Relaxed structures: Na3Li3CdBr8

One point defect at a time was put into Na3Li3CdBr8: Cd-on-Na antisite (site 1 of 2); Li vacancy (site 2 of 2). The perfect cell has 30 atoms. Its lattice was held, and the atoms relaxed.

A neutral Cd-on-Na antisite (site 1 of 2) in Na3Li3CdBr8 (C2/m), 30-atom cell, relaxed in PBEsol:
30
Lattice="-5.7008 -5.6981 0.0586 -5.7008 5.6981 0.0586 0.1174 0 -11.3852" pbc="T T T"
Br -5.587 -2.912 -11.321
Br -8.513 -0.004 -11.208
Br -8.459 -2.776 -8.464
Li -5.647 -2.842 -8.527
Br -11.219 -0.001 -8.484
Li -8.457 -0.027 -8.492
Na -2.752 -0.011 -8.508
Br -8.438 2.751 -8.503
Li -5.581 2.847 -8.526
Br -5.688 -0.018 -8.416
Cd -2.792 -2.849 -5.663
Br -8.413 -0.034 -5.713
Na -2.792 2.849 -5.663
Br -5.675 -2.776 -5.623
Cd -5.642 0 -5.634
Br -2.872 0.034 -5.555
Br -5.609 2.776 -5.645
Br -5.596 0.018 -2.852
Br -2.846 -2.751 -2.765
Na -8.532 0.011 -2.76
Li -2.828 0.027 -2.776
Br -0.065 0.001 -2.784
Br -2.825 2.776 -2.804
Li -5.703 -2.847 -2.742
Li -5.637 2.842 -2.741
Br -2.771 0.004 -0.06
Na -2.85 -2.849 0.029
Cd 0 0 0
Na -2.85 2.849 0.029
Br -5.697 2.912 0.053

A neutral Li vacancy (site 2 of 2) in Na3Li3CdBr8 (C2/m), 30-atom cell, spin-polarized, relaxed in PBEsol:
29
Lattice="-5.7008 -5.6981 0.0586 -5.7008 5.6981 0.0586 0.1174 0 -11.3852" pbc="T T T"
Na -8.37 -2.855 -11.253
Na -8.423 2.84 -11.287
Br -8.483 -0.012 -11.213
Br -5.513 5.588 -8.625
Li -8.463 0 -8.451
Na -2.762 0 -8.51
Br -8.247 2.759 -8.466
Li -5.613 2.849 -8.48
Br -2.978 2.939 -8.494
Br -5.713 0.11 -8.335
Na -2.856 -2.843 -5.708
Br -8.443 0.012 -5.689
Na -2.803 2.858 -5.673
Cd -5.667 0.018 -5.61
Br -2.888 0.01 -5.553
Br -5.672 2.773 -5.513
Br -5.679 -2.7 -5.405
Li -5.671 -2.849 -2.788
Br -2.792 -2.765 -2.828
Na -8.522 0 -2.758
Br -5.582 0.046 -2.823
Li -2.821 0 -2.817
Br -0.06 -0.046 -2.811
Li -5.671 2.849 -2.788
Br -2.85 2.765 -2.805
Br -5.664 -2.998 -0.171
Br -2.754 -0.01 -0.081
Br -5.671 2.925 -0.063
Cd -11.377 -0.018 0.094
